Orthorhombic MnAg3 from first principles

This crystal was built from MnCu3 (Cmmm; itself made from Cu by substitution) by replacing Cu by Ag.

How was it computed?
The geometry is from PBEsol (VASP, 500 eV cutoff) under symmetry constraints. Values from the machine-learned potential PET-OMat-S follow a separate relaxation.

Computing times, on virtual CPUs of a shared server
Method | k-points | One run
PBEsol (VASP) | 8×8×13 | 3.9 min on 1 CPU
PET-OMat-S | n/a | under 1 s on 1 CPU
One run is the wall time to compute the 4-atom cell from scratch, at fixed geometry with those k-points, plus any analysis of its bands, orbitals and charges, which differs between methods.

The density of states is a broadened average over interpolated bands, and can be 20% or more from the value at the Fermi level itself. The formation energy's elemental references include antiferromagnetic fcc Mn. The Fermi velocity is from interpolated bands, which at times puts it 10 to 20% too low. Bulk MnAg3 was computed with parallel spins. At its relaxed geometry under PBEsol, the lower of two antiparallel starts ends about 20 meV per magnetic atom lower, so the moment, gap and stability given are not the ground state's.

Where are the atoms?
Orthorhombic, Cmmm (No. 65), with a = 5.686 Å, b = 7.959 Å, c = 2.857 Å
Mn 2a (0, 0, 0)
Ag 4f (1/4, 1/4, 1/2), 2b (0, 1/2, 0)

What is known of its stability?
At 0 K, PET-OMat-S finds no imaginary vibration in a supercell of 64 atoms. In PBEsol it is unstable against its elements.

What does the calculation predict?
Property | Method and value
Formation energy (eV/atom) | PBEsol gives 0.224, PET-OMat-S gives 0.167
Spin moment per atom (μB) | PBEsol gives 1.01
Volume per atom (Å³) | PBEsol gives 16.16, PET-OMat-S gives 17.28
Bulk modulus (GPa) | PET-OMat-S gives 87
Density of states at E_F (states/eV per atom) | PBEsol gives 0.49
Mean Fermi velocity (10⁵ m/s) | PBEsol gives 5.2

It has no band gap in PBEsol.